Tetragonal CuAgHgSnSe4 from first principles

CuAgHgSnSe4 was modelled from Cu2HgSnSe4 (I-42m) by replacing 50% of the Cu by Ag in an ordered pattern.

Our DFT code relaxed the cell in r2SCAN, with our DFT code's soft PAW datasets, plane waves to 500 eV, Gaussian smearing of 0.02 eV. A copy was also relaxed with the hybrid HSE06 (our DFT code) and PBEsol (our DFT code).

Computing times, on virtual CPUs of a shared AMD EPYC server
Method | k-points | One run
r2SCAN (our DFT code) | 6×6×6 | 1.9 min on 1 CPU
PBEsol (our DFT code) | 6×6×6 | 90 s on 1 CPU
MS2 (GPAW) | 6×6×6 | not given
HSE06 (our DFT code) | 3×3×3 | 1.9 min on 1 CPU
HSE12 (our DFT code) | 3×3×3 | 2.1 min on 1 CPU
One run is the wall time to compute the 8-atom cell from scratch, at fixed geometry with those k-points, plus any analysis of its bands, orbitals and charges, which differs between methods. Semilocal runs correct the energies, forces and stresses of HSE06 (our DFT code) and HSE12 (our DFT code) for a coarse k-mesh, and a single run's time leaves them out.

Spin-orbit coupling is left out of the properties listed below, though the crystal holds Hg. The HSE06 k-mesh is coarse, which can put its gap about 0.1 eV off.

The crystal is tetragonal (I-4). Its primitive cell in POSCAR format:
CuAgHgSnSe4
1.0
-3.0044 3.0044 5.8379
3.0044 -3.0044 5.8379
3.0044 3.0044 -5.8379
Ag Cu Se Sn Hg
1 1 4 1 1
Direct
0.25 0.75 0.5
0.75 0.25 0.5
0.1083 0.5906 0.9668
0.4094 0.3762 0.5176
0.6238 0.1414 0.0332
0.8586 0.8917 0.4824
0.5 0.5 0
0 0 0

Cu has 4 Se at 2.40 Å; Ag has 4 Se at 2.64 Å; Sn has 4 Se at 2.58 Å.

Property | Method and value
Band gap (eV) | r2SCAN gives 0.00, HSE06 gives 0.35, PBEsol gives 0.00
Formation energy (eV/atom) | r2SCAN gives −0.315, HSE06 gives −0.363, PBEsol gives −0.234
Volume per atom (Å³) | r2SCAN gives 26.35, HSE06 gives 26.51, PBEsol gives 25.66
Bulk modulus (GPa) | PBEsol gives 58
Harmonic-mean electron mass (m_e) | HSE06 gives 0.045
Harmonic-mean hole mass (m_e) | HSE06 gives 0.13

It has no band gap in r2SCAN. The hybrid HSE12 in our DFT code disagrees on the band gap, giving 0.67 eV.

At 0 K, r2SCAN finds no imaginary vibration at the zone centre.